Relaxed structures: Ca2AlTaO6

Films of Ca2AlTaO6 with (010) faces were cut to different thicknesses. Each has the bulk's composition, and bare surfaces. The in-plane lattice was held at the bulk's, and all atoms relaxed.

Ca2AlTaO6 (P21/c), relaxed in r2SCAN+rVV10:
{"group": "P2_1/c", "cell": {"a": 5.348, "b": 5.409, "c": 9.276, "beta": 125.07}, "sites": [["Al", "2a", 0, 0, 0], ["Ca", "4e", 0.2415, 0.5361, 0.249], ["O", "4e", 0.1696, 0.717, 0.9625], ["O", "4e", 0.2451, 0.2083, 0.9619], ["O", "4e", 0.3174, 0.5162, 0.745], ["Ta", "2d", 0.5, 0, 0.5]]}

The (010) surface of Ca2AlTaO6 (P21/c), 5.4 Å film, relaxed in HSE06:
20
Lattice="5.3595 0.0003 0 -0.0199 7.608 0 0 0 18.0505" pbc="T T F"
O 1.331 3.752 6.618
O 1.514 0.117 6.925
Ca 2.422 5.765 7.151
Ca 2.801 1.873 7.379
O 5.153 1.861 7.91
Ta 0.167 3.756 8.047
Al 0.239 0.044 8.117
O 3.586 4.016 8.192
O 0.349 5.709 8.22
O 3.786 7.343 8.377
O 1.116 3.539 9.674
O 3.039 1.905 9.831
O 0.916 0.212 9.858
Al 2.909 3.848 9.934
Ta 2.837 7.56 10.003
O 2.463 5.665 10.14
Ca 0.111 5.676 10.672
Ca 5.111 1.961 10.9
O 4.184 3.921 11.126
O 4.001 7.556 11.432

The (010) surface of Ca2AlTaO6 (P21/c), 5.4 Å film, relaxed in PBEsol:
20
Lattice="5.3443 0 0 -0.0203 7.5933 0 0 0 18.0505" pbc="T T F"
O 1.337 3.743 6.623
O 1.524 0.125 6.92
Ca 2.404 5.751 7.14
Ca 2.794 1.877 7.391
O 5.118 1.851 7.892
Al 0.241 0.044 8.115
Ta 0.164 3.745 8.056
O 3.567 4.027 8.185
O 0.368 5.703 8.232
O 3.769 7.305 8.365
O 1.107 3.508 9.685
O 3.05 1.906 9.819
O 0.905 0.23 9.865
Al 2.903 3.841 9.935
Ta 2.826 7.542 9.995
O 2.436 5.647 10.158
Ca 0.112 5.673 10.66
Ca 5.086 1.954 10.911
O 4.186 3.922 11.131
O 3.999 7.54 11.428

The (010) surface of Ca2AlTaO6 (P21/c), 5.4 Å film, relaxed in r2SCAN:
20
Lattice="5.3597 0 0 -0.0203 7.6101 0 0 0 18.0505" pbc="T T F"
O 1.331 3.751 6.621
O 1.509 0.118 6.918
Ca 2.424 5.766 7.148
Ca 2.802 1.872 7.375
O 5.161 1.858 7.929
Al 0.238 0.042 8.118
Ta 0.167 3.758 8.056
O 3.583 4.016 8.189
O 0.351 5.716 8.23
O 3.782 7.348 8.358
O 1.112 3.543 9.692
O 3.041 1.911 9.821
O 0.913 0.211 9.861
Al 2.907 3.847 9.932
Ta 2.836 7.563 9.994
O 2.471 5.663 10.122
Ca 0.112 5.677 10.676
Ca 5.114 1.961 10.903
O 4.178 3.923 11.132
O 4.001 7.556 11.429

The (010) surface of Ca2AlTaO6 (P21/c), 5.4 Å film, relaxed in r2SCAN+rVV10:
20
Lattice="5.3473 0.0013 0 -0.0184 7.5909 0 0 0 18.0505" pbc="T T F"
O 1.332 3.739 6.624
O 1.503 0.119 6.913
Ca 2.423 5.751 7.143
Ca 2.795 1.87 7.374
O 5.147 1.854 7.928
Al 0.236 0.04 8.116
Ta 0.167 3.748 8.06
O 3.574 4.011 8.192
O 0.356 5.704 8.234
O 3.772 7.327 8.354
O 1.107 3.531 9.697
O 3.039 1.909 9.817
O 0.909 0.215 9.858
Al 2.901 3.837 9.935
Ta 2.832 7.544 9.991
O 2.464 5.648 10.122
Ca 0.113 5.665 10.677
Ca 5.106 1.957 10.908
O 4.168 3.915 11.137
O 3.997 7.536 11.426

The (010) surface of Ca2AlTaO6 (P21/c), 8.1 Å film, relaxed in HSE06:
30
Lattice="5.3595 0.0003 0 -0.0199 7.608 0 0 0 20.7608" pbc="T T F"
O 1.564 0.067 6.748
O 1.605 3.723 6.696
O 4.955 1.863 7.422
Ca 2.526 5.799 7.389
Ca 2.662 1.793 7.584
O 0.042 5.698 7.696
Al 0.134 0.06 7.76
Ta 0.094 3.705 7.776
O 3.688 3.962 8.746
O 3.765 7.453 8.698
O 1.026 0.262 9.343
O 1.038 3.513 9.365
Ca 5.291 5.75 10.081
O 2.339 5.673 10.345
Ta 2.68 0 10.38
O 3.001 1.935 10.415
Al 2.67 3.804 10.38
Ca 0.049 1.858 10.68
O 4.302 4.096 11.396
O 4.314 7.346 11.417
O 1.651 3.646 12.015
O 1.575 0.155 12.063
Ta 5.245 3.903 12.985
Al 5.206 7.548 13.001
O 5.298 1.91 13.065
Ca 2.678 5.815 13.177
O 0.385 5.745 13.338
Ca 2.814 1.81 13.371
O 3.776 7.542 14.013
O 3.735 3.885 14.065

The (010) surface of Ca2AlTaO6 (P21/c), 8.1 Å film, relaxed in PBEsol:
30
Lattice="5.3443 0 0 -0.0203 7.5933 0 0 0 20.7608" pbc="T T F"
O 1.627 3.706 6.712
O 1.582 0.086 6.752
O 4.917 1.858 7.413
Ca 2.508 5.79 7.377
Ca 2.649 1.796 7.644
Al 0.129 0.062 7.747
O 0.07 5.693 7.681
Ta 0.093 3.694 7.774
O 3.75 7.407 8.693
O 3.677 3.996 8.753
O 1.016 0.277 9.343
O 1.031 3.487 9.372
Ca 5.261 5.741 10.053
Ta 2.672 0 10.38
O 3.025 1.935 10.386
Al 2.662 3.797 10.38
O 2.299 5.658 10.375
Ca 0.063 1.852 10.707
O 4.293 4.106 11.388
O 4.308 7.316 11.418
O 1.647 3.597 12.008
O 1.574 0.186 12.068
Ta 5.231 3.899 12.986
Al 5.195 7.531 13.014
O 5.254 1.9 13.08
Ca 2.675 5.798 13.116
O 0.407 5.735 13.348
Ca 2.816 1.804 13.384
O 3.697 3.887 14.049
O 3.742 7.507 14.009

The (010) surface of Ca2AlTaO6 (P21/c), 8.1 Å film, relaxed in r2SCAN:
30
Lattice="5.3597 0 0 -0.0203 7.6101 0 0 0 20.7608" pbc="T T F"
O 1.575 0.081 6.749
O 1.619 3.719 6.698
O 4.951 1.862 7.43
Ca 2.533 5.804 7.374
Ca 2.66 1.801 7.628
O 0.054 5.707 7.682
Al 0.135 0.06 7.752
Ta 0.097 3.708 7.771
O 3.766 7.439 8.696
O 3.69 3.986 8.753
O 1.024 0.264 9.339
O 1.041 3.513 9.366
Ca 5.283 5.75 10.071
Ta 2.68 0 10.38
O 3.011 1.939 10.393
Al 2.67 3.805 10.38
O 2.328 5.671 10.368
Ca 0.056 1.86 10.69
O 4.298 4.097 11.395
O 4.316 7.346 11.422
O 1.649 3.624 12.008
O 1.573 0.171 12.065
Ta 5.242 3.902 12.99
Al 5.205 7.55 13.009
O 5.285 1.903 13.079
Ca 2.679 5.809 13.132
O 0.388 5.748 13.331
Ca 2.806 1.806 13.386
O 3.765 7.53 14.012
O 3.721 3.891 14.063

The (010) surface of Ca2AlTaO6 (P21/c), 8.1 Å film, relaxed in r2SCAN+rVV10:
30
Lattice="5.3473 0.0013 0 -0.0184 7.5909 0 0 0 20.7608" pbc="T T F"
O 1.63 3.712 6.708
O 1.584 0.076 6.756
O 4.942 1.857 7.421
Ca 2.545 5.787 7.393
Ca 2.657 1.798 7.645
Al 0.138 0.06 7.749
O 0.045 5.694 7.679
Ta 0.1 3.697 7.768
O 3.764 7.427 8.704
O 3.687 3.969 8.761
O 1.022 0.271 9.337
O 1.042 3.499 9.365
Ca 5.274 5.735 10.071
Ta 2.674 0.001 10.38
O 3.007 1.937 10.406
Al 2.664 3.796 10.38
O 2.321 5.655 10.355
Ca 0.055 1.857 10.69
O 4.287 4.093 11.396
O 4.307 7.322 11.424
O 1.642 3.623 12
O 1.564 0.165 12.057
Ta 5.229 3.895 12.993
Al 5.191 7.533 13.012
O 5.284 1.898 13.082
Ca 2.672 5.794 13.116
O 0.387 5.736 13.339
Ca 2.783 1.806 13.368
O 3.745 7.516 14.005
O 3.699 3.88 14.053

The (010) surface of Ca2AlTaO6 (P21/c), 10.8 Å film, relaxed in HSE06:
40
Lattice="5.3595 0.0003 0 -0.0199 7.608 0 0 0 23.4711" pbc="T T F"
O 1.566 0.078 6.747
O 1.577 3.734 6.657
Ca 2.51 5.796 7.353
Ca 2.673 1.819 7.515
O 4.976 1.866 7.472
Al 0.162 0.053 7.801
Ta 0.113 3.721 7.806
O 0.114 5.711 7.78
O 3.67 3.994 8.677
O 3.77 7.438 8.687
O 1.031 0.26 9.378
O 1.068 3.512 9.373
Ca -0.007 5.733 10.243
Ta 2.737 0.041 10.334
O 3.045 1.949 10.33
Al 2.756 3.799 10.312
O 2.362 5.671 10.395
Ca 0.047 1.874 10.729
O 4.262 4.053 11.457
O 4.266 7.372 11.521
O 1.592 0.249 12.014
O 1.596 3.568 11.95
Ca 2.717 5.679 12.742
O 5.051 1.868 13.076
Ta 0.048 3.845 13.137
O 0.355 5.753 13.141
Ca 2.683 1.93 13.228
Al 0.066 7.603 13.159
O 3.701 4.064 14.093
O 3.737 7.316 14.098
O 1 0.19 14.795
O 1.1 3.634 14.784
O 2.804 1.907 15.691
Al 2.831 3.857 15.67
Ta 2.783 7.525 15.666
Ca 5.343 5.623 15.956
O 2.286 5.669 15.999
Ca 5.2 1.992 16.118
O 4.236 3.882 16.724
O 4.247 7.538 16.814

The (010) surface of Ca2AlTaO6 (P21/c), 10.8 Å film, relaxed in PBEsol:
40
Lattice="5.3443 0 0 -0.0203 7.5933 0 0 0 23.4711" pbc="T T F"
O 1.61 3.716 6.679
O 1.591 0.094 6.754
Ca 2.504 5.786 7.351
O 4.941 1.858 7.458
Ca 2.663 1.817 7.591
Al 0.159 0.055 7.785
Ta 0.114 3.708 7.797
O 0.133 5.703 7.754
O 3.667 4.024 8.693
O 3.762 7.394 8.692
O 1.021 0.274 9.376
O 1.058 3.487 9.379
Ca 5.305 5.723 10.191
Ta 2.721 0.036 10.344
O 3.058 1.946 10.302
Al 2.738 3.793 10.32
O 2.315 5.658 10.407
Ca 0.04 1.866 10.735
O 4.251 4.069 11.452
O 4.263 7.334 11.523
O 1.601 3.538 11.948
O 1.589 0.273 12.019
Ca 2.702 5.663 12.737
O 4.998 1.861 13.064
Ta 0.039 3.832 13.127
O 0.376 5.743 13.169
Al 0.056 7.589 13.152
Ca 2.643 1.926 13.28
O 3.683 4.071 14.096
O 3.72 7.284 14.092
O 1.005 0.227 14.778
O 1.1 3.597 14.779
O 2.815 1.907 15.717
Al 2.821 3.851 15.686
Ta 2.776 7.504 15.674
Ca 5.325 5.613 15.88
O 2.259 5.655 16.013
Ca 5.187 1.989 16.12
O 4.253 3.891 16.717
O 4.272 7.513 16.792

The (010) surface of Ca2AlTaO6 (P21/c), 10.8 Å film, relaxed in r2SCAN:
40
Lattice="5.3597 0 0 -0.0203 7.6101 0 0 0 23.4711" pbc="T T F"
O 1.6 3.728 6.664
O 1.582 0.088 6.751
Ca 2.526 5.8 7.349
O 4.973 1.862 7.472
Ca 2.673 1.822 7.571
Al 0.163 0.053 7.789
Ta 0.117 3.721 7.792
O 0.115 5.718 7.753
O 3.678 4.011 8.692
O 3.776 7.427 8.694
O 1.028 0.262 9.37
O 1.067 3.512 9.369
Ca 5.329 5.733 10.212
Ta 2.73 0.036 10.342
O 3.045 1.95 10.315
Al 2.747 3.801 10.317
O 2.343 5.669 10.4
Ca 0.038 1.874 10.721
O 4.256 4.061 11.454
O 4.267 7.365 11.527
O 1.597 3.56 11.945
O 1.586 0.256 12.017
Ca 2.708 5.679 12.75
O 5.033 1.864 13.071
Ta 0.04 3.841 13.129
O 0.355 5.755 13.156
Al 0.057 7.606 13.154
Ca 2.66 1.928 13.259
O 3.698 4.067 14.101
O 3.737 7.317 14.102
O 1.009 0.206 14.779
O 1.106 3.622 14.777
O 2.805 1.913 15.718
Al 2.833 3.858 15.683
Ta 2.786 7.526 15.679
Ca 5.343 5.627 15.9
O 2.283 5.667 15.999
Ca 5.216 1.995 16.122
O 4.252 3.893 16.721
O 4.27 7.533 16.807

The (010) surface of Ca2AlTaO6 (P21/c), 10.8 Å film, relaxed in r2SCAN+rVV10:
40
Lattice="5.3473 0.0013 0 -0.0184 7.5909 0 0 0 23.4711" pbc="T T F"
O 1.61 3.717 6.677
O 1.589 0.091 6.761
Ca 2.534 5.786 7.36
O 4.959 1.857 7.477
Ca 2.667 1.819 7.607
O 0.11 5.706 7.744
Al 0.163 0.052 7.788
Ta 0.118 3.712 7.792
O 3.674 4.008 8.705
O 3.772 7.404 8.705
O 1.024 0.263 9.372
O 1.064 3.503 9.372
Ca 5.31 5.718 10.205
Ta 2.72 0.034 10.349
O 3.039 1.947 10.313
Al 2.737 3.792 10.322
O 2.33 5.654 10.405
Ca 0.035 1.87 10.718
O 4.245 4.055 11.453
O 4.26 7.343 11.53
O 1.595 3.547 11.941
O 1.581 0.259 12.018
Ca 2.7 5.666 12.753
O 5.013 1.859 13.066
Ta 0.037 3.828 13.123
Al 0.054 7.587 13.149
O 0.356 5.741 13.158
Ca 2.646 1.922 13.266
O 3.688 4.059 14.099
O 3.729 7.299 14.1
O 1.01 0.212 14.766
O 1.108 3.607 14.766
O 2.793 1.911 15.727
Al 2.827 3.848 15.683
Ta 2.782 7.509 15.68
Ca 5.331 5.616 15.864
O 2.276 5.652 15.994
Ca 5.217 1.991 16.111
O 4.254 3.887 16.71
O 4.275 7.513 16.794
